TaRu2Al3 (P4mm)

This crystal was derived from TaAg2Al3 (Cmm2; itself made from Al by substitution) by replacing Ag by Ru.

Method
Structure relaxed by r2SCAN in our DFT code. Relaxed separately: PBEsol (our DFT code).

Computing times, on virtual CPUs of a shared AMD EPYC server
Method | k-points | One run
r2SCAN (our DFT code) | 12×12×3 | 37 s on 1 CPU
PBEsol (our DFT code) | 12×12×3 | 23 s on 1 CPU
MS-B86bl (VASP) | 12×12×3 | not given
rSCAN (VASP) | 12×12×3 | not given
HSE06 (our DFT code) | 10×10×3 | 84 s on 2 CPUs
One run is the wall time to compute the 6-atom cell from scratch, at fixed geometry with those k-points, plus any analysis of its bands, orbitals and charges, which differs between methods.

The cell's proportions changed by 49% as it relaxed. The plasma energy is the unscreened one, from the bands' slopes on the Fermi surface, which was sampled on a fine grid of its own, and not on the k-mesh. It is not the plasmon's energy, which is shifted by transitions between bands. Among metals that have been measured, Drude fits to optical data mostly come within 10% of such values for simple and noble metals. They are up to about 40% lower for transition metals and their compounds, and lower still for strongly correlated ones. The mean over directions is a root mean square, and can be far from the value in any one direction: here the values in the basal plane and along c differ by a factor of up to 1.7. Spin-orbit coupling can matter with Ta: in tests on metals with 5d elements, it lowered the plasma energy by 5% typically and 17% at most. The resistivity is only the part that phonons cause in a perfect, ordered crystal, by the Boltzmann equation with harmonic phonons and no thermal expansion. In tests, half of 74 compounds measured 1.1 to 2 times r2SCAN's value, or 1.2 to 2.1 times PBEsol's, in part from their defects. A quarter measured more, carbides often several times as much, and a few about a third less than was computed. Spin-orbit coupling is left out, and can matter with Ta: in tests with Ta, W, Re, Ir and Pt, leaving it out put the resistivity 4 to 36% low. The mean over directions is the inverse of the mean conductivity, and is near a polycrystal's value.

Structure
The crystal is tetragonal (P4mm). Its primitive cell in POSCAR format:
TaRu2Al3
1.0
2.171 -2.171 0
2.171 2.171 0
0 0 9.1588
Al Ru Ta
3 2 1
Direct
0 0 0.9903
0.5 0.5 0.1638
0 0 0.6925
0 0 0.3089
0.5 0.5 0.8537
0.5 0.5 0.4908

Stability
At 0 K, r2SCAN finds no imaginary vibration in a supercell of 192 atoms.

Properties
Method | Formation energy (eV/atom) | Volume per atom (Å³) | Resistivity from phonons at 300 K (mean over directions), in μΩ cm | Drude plasma energy (mean over directions), in eV
r2SCAN | −0.615 | 14.39 | 51.6 | 2.90
PBEsol | −0.535 | 14.29 | 46.6 | 2.87

It has no band gap in r2SCAN, and the states at the Fermi level are mainly Ta d and Ru d. It has none in HSE06 either.